Na3Fe2NiO6 (C2/m)

The starting structure is that of Li3Fe2CoO6 (C2/m), with Co replaced by Ni, and Li replaced by Na.

Method
VASP relaxed the atoms and the lattice in PBE+U, with PBE PAW potentials (O, Na_pv, Fe_pv, Ni_pv), a 520 eV cutoff, Gaussian smearing of 0.05 eV, U = 5.3 eV on Fe d, U = 6.2 eV on Ni d and 5×5×4 k-points along the computed cell's own vectors. r2SCAN was run once at that geometry, with no U, from the same starting spins. The spins are collinear and spin–orbit coupling is left out, so no moment has an orbital part. An atom's moment is the part within a sphere round it, so the atoms' moments needn't add up to the cell's. In a test, such moments on V to Ni lay typically 0.2 to 0.4 μB from measured ordered moments. In a test, a search of spin orders like the one below ended with antiparallel spins for three in four known antiferromagnets, and with parallel ones for seven in eight ferromagnets.

Computing times, on virtual CPUs of a shared server
Method | k-points | Work | Runs | Total CPU time
PBE+U (VASP) | 5×5×4 | 1 cell of 12 atoms, relaxed | 14 | 5.6 h
r2SCAN (VASP) | 5×5×4 | 1 cell of 12 atoms, fixed geometry | 1 | 20 min
A total includes any relaxation, mostly from another method's geometry, and further runs for band edges, spin states, other properties or references, whose cells and meshes can differ.

In a metal, r2SCAN tends to overstate moments. The PBE+U formation energy is against the pure elements, each relaxed by the same method but with no U on Fe or Ni. It includes the fitted corrections of Wang et al. (2021) that the Materials Project uses: −0.687 eV for each O, −2.256 eV for each Fe and −2.541 eV for each Ni. In a test on known compounds, such values lay typically 0.05 eV per atom from measured enthalpies, and over 0.18 in one case of ten. It doesn't show whether the crystal is stable against other compounds.

Structure
The crystal is monoclinic, C2/m (No. 12), with a = 5.253 Å, b = 9.117 Å, c = 5.693 Å, β = 107.9°. These and the sites are of the conventional cell, and the computed one has 12 atoms.

Element | Site | Position | Spin moment in PBE+U (μB) | Spin moment in r2SCAN (μB)
O | 4i | 0.2238, 0, 0.7014 | 0.11 | 0.21
O | 8j | 0.2605, 0.1718, 0.2989 | 0.10 | 0.20
Na | 4g | 0, 0.3366, 0 | 0.01 | 0.01
Na | 2a | 0, 0, 0 | 0.01 | 0.01
Fe | 4h | 0, 0.1667, 1/2 | 4.19 | 3.93
Ni | 2d | 0, 1/2, 1/2 | 1.73 | 1.58

Results
Net spin moment of the 12-atom cell: PBE+U gives 11.00 μB, r2SCAN gives 11.00 μB
Formation energy: PBE+U gives −1.655 eV/atom
Volume: PBE+U gives 10.81 Å³ per atom

In PBE+U the state given has parallel spins, and no gap or one of under 0.1 eV. Its spins started with sizes of 5 μB on Fe and 1 μB on Ni. The crystal was first relaxed from a start with parallel spins, and two other patterns of signs were then tried at that geometry. The first state is the one given. The nearest other had antiparallel spins that cancel, and lay 24 meV per atom of Fe or Ni above it. An order that wasn't tried may lie lower. The relaxation kept the symmetry of the atoms and their starting spins. Any distortions of under 0.02 Å were then averaged out.